Relaxed structures: Ga2TeSe

In a sheet of Ga2TeSe, a fraction x of the Se atoms was replaced by S. Every composition used one cell of 12 atoms with 3 of these sites, and the atoms and the in-plane lattice relaxed.

A sheet of Ga6Te3Se2S, relaxed in r2SCAN (VASP):
12
Lattice="0 6.7646 0 -5.8583 -3.3823 0 0 0 17.8695" pbc="T T F"
Se -1.953 1.127 6.503
Se 0 4.51 6.503
S -3.906 -2.255 6.627
Ga -5.811 -3.355 7.584
Ga -3.906 -0.054 7.584
Ga -2 3.41 7.584
Ga -5.845 -3.374 10.02
Ga -3.906 -0.016 10.02
Ga -1.967 3.39 10.02
Te -1.953 1.127 11.342
Te 0 4.51 11.342
Te -3.906 -2.255 11.385

A sheet of Ga6Te3SeS2, relaxed in r2SCAN (VASP):
12
Lattice="0 6.717 0 -5.8171 -3.3585 0 0 0 17.8306" pbc="T T F"
Se -3.878 -2.239 6.473
S -1.939 1.119 6.597
S 0 4.478 6.597
Ga -0.047 -0.027 7.551
Ga -3.878 0.054 7.551
Ga -1.892 3.332 7.551
Ga -3.878 0.017 9.987
Ga -0.015 -0.009 9.987
Ga -1.924 3.35 9.987
Te -3.878 -2.239 11.304
Te -1.939 1.119 11.351
Te 0 4.478 11.351
